Computed properties of Ca2Y6Ga3Si (I4mm)

This crystal was built from MgY3Ga2 (P4/mmm) by replacing 25% of the Ga by Si in an ordered pattern, then replacing Mg by Ca.

Method
We optimised the atoms and lattice with plane-wave r2SCAN, keeping the symmetry. For comparison we relaxed it with the hybrid HSE06, PBEsol and the hybrid HSE12+SOC.

Computing times, on virtual CPUs of a shared AMD EPYC server
Method | k-points | One run
r2SCAN | 6×6×6 | 1.7 min on 1 CPU
PBEsol | 6×6×6 | 75 s on 1 CPU
r2SCAN+SOC | 6×6×6 | 2.4 min on 2 CPUs
HSE06 | 6×6×6 | 69 s on 12 CPUs
HSE12+SOC | 6×6×6 | 7.7 min on 16 CPUs
One run is the wall time to compute the 12-atom cell from scratch, at fixed geometry with those k-points, plus any analysis of its bands, orbitals and charges, which differs between methods.

HSE06 tends to make a metal's bands too wide and its moments too large, so a GGA is often nearer to measurement. HSE12+SOC tends to make a metal's bands too wide and its moments too large, so a GGA is often nearer to measurement. HSE12 is a refit of the screened hybrid HSE06, with more exact exchange. The density of states is a broadened average over interpolated bands, and can be 20% or more from the value at the Fermi level itself.

Properties
Property | Method and value
Formation energy (eV/atom) | r2SCAN gives −0.396, HSE06 gives −0.391, PBEsol gives −0.384
Volume per atom (Å³) | r2SCAN gives 27.55, HSE06 gives 27.69, PBEsol gives 26.31, HSE12+SOC gives 27.66
Bulk modulus (GPa) | PBEsol gives 44
Density of states within 0.4 eV of E_F (states/eV per atom) | r2SCAN gives 0.78, HSE06 gives 0.63, PBEsol gives 0.88, HSE12+SOC gives 0.55
Shear modulus (GPa) | PBEsol gives 23
Debye temperature from elasticity (K) | PBEsol gives 252

It has no band gap in r2SCAN. It has none in HSE06 or HSE12+SOC either.

Stability
At 0 K, r2SCAN finds no imaginary vibration at the zone centre.

Structure
The crystal is tetragonal (I4mm). Its primitive cell in extended XYZ format, in Å:
12
Lattice="-4.9799 0 0 0 -4.9799 0 2.4899 2.4899 13.3291" pbc="T T T"
Ca 0 -2.49 6.675
Ca -2.49 0 6.648
Si 0 -2.49 1.858
Ga -2.49 0 1.863
Ga 0 -2.49 11.47
Ga -2.49 0 11.429
Y 0 0 0.03
Y -2.49 -2.49 0.03
Y 0 0 3.584
Y -2.49 -2.49 3.584
Y 0 0 9.737
Y -2.49 -2.49 9.737